Relaxed structures: Pb4S2SeTe

In Pb4S2SeTe, every Pb atom was replaced by Ge, Cd or Sn. Each began in the structure of Pb4S2SeTe, and the atoms and the lattice relaxed within its symmetry.

Sn4S2SeTe (Pmm2), held on the lattice of Pb4S2SeTe, relaxed in rev-vdW-DF2 (VASP):
{"group": "Pmm2", "cell": {"a": 4.279, "b": 4.484, "c": 12.047}, "sites": [["S", "1a", 0, 0, 0.636], ["S", "1b", 0, 0.5, 0.3594], ["Se", "1c", 0.5, 0, 0.148], ["Sn", "1a", 0, 0, 0.8515], ["Sn", "1b", 0, 0.5, 0.1445], ["Sn", "1c", 0.5, 0, 0.3725], ["Sn", "1d", 0.5, 0.5, 0.6219], ["Te", "1d", 0.5, 0.5, 0.8663]]}
